Relaxed structures: V2S2SeTe

One point defect at a time was put into V2S2SeTe: S vacancy (site 3 of 4); V vacancy (next to 6 S). The perfect cell has 36 atoms. Its lattice was held, and the atoms relaxed.

A neutral S vacancy (site 3 of 4) in V2S2SeTe (P3m1), 36-atom cell, spin-polarized, relaxed in PBE+D3(BJ):
{"group": "P31m", "cell": {"a": 5.654, "c": 24.558}, "sites": [["S", "1a", 0, 0, 0.3283], ["S", "1a", 0, 0, 0.4456], ["S", "2b", "1/3", "2/3", 0.3283], ["S", "2b", "1/3", "2/3", 0.4456], ["S", "2b", "1/3", "2/3", 0.7919], ["S", "3c", 0, 0.3322, 0.6861], ["Se", "3c", 0, 0.3318, 0.0659], ["Se", "3c", 0, 0.3333, 0.5625], ["Te", "1a", 0, 0, 0.8339], ["Te", "2b", "1/3", "2/3", 0.9427], ["Te", "3c", 0, 0.3339, 0.2072], ["V", "1a", 0, 0, 0.1297], ["V", "1a", 0, 0, 0.6289], ["V", "2b", "1/3", "2/3", 0.1291], ["V", "2b", "1/3", "2/3", 0.6289], ["V", "3c", 0, 0.3333, 0.3871], ["V", "3c", 0, 0.5343, 0.8578]]}

A neutral V vacancy (next to 6 S) in V2S2SeTe (P3m1), 36-atom cell, spin-polarized, relaxed in PBE+D3(BJ):
35
Lattice="0 5.6542 0 -4.8967 -2.8271 0 0 0 24.5576" pbc="T T T"
Se -1.686 -0.883 1.507
Se -0.064 1.945 1.505
Se -3.322 1.952 1.507
V -3.325 0.061 3.039
V -0.057 0.065 3.064
V -1.69 2.89 3.068
Te -1.695 -0.868 4.962
Te -3.326 1.935 4.964
Te -0.053 1.955 4.971
S -1.828 3.016 7.871
S -4.874 -2.738 7.966
S -3.333 0.073 8.419
V -1.398 4.683 9.167
V -3.166 2.098 9.695
S -3.197 -0.089 10.482
S -1.533 2.815 10.875
S -4.822 2.56 10.974
Se -4.872 -1.046 13.774
Se -3.24 1.773 13.783
Se -1.626 4.613 13.777
V -3.249 -0.101 15.433
V -4.877 2.725 15.413
V -1.613 2.724 15.416
S -4.882 -1.046 16.822
S -3.247 1.789 16.825
S -1.611 4.61 16.819
S -3.313 0.03 19.671
S -0.048 0.03 19.672
S -1.68 2.858 19.672
V -1.681 -0.91 21.015
V -3.313 1.916 21.016
V -0.048 1.917 21.015
Te -3.313 0.033 22.935
Te -0.049 0.033 22.934
Te -1.681 2.86 22.934
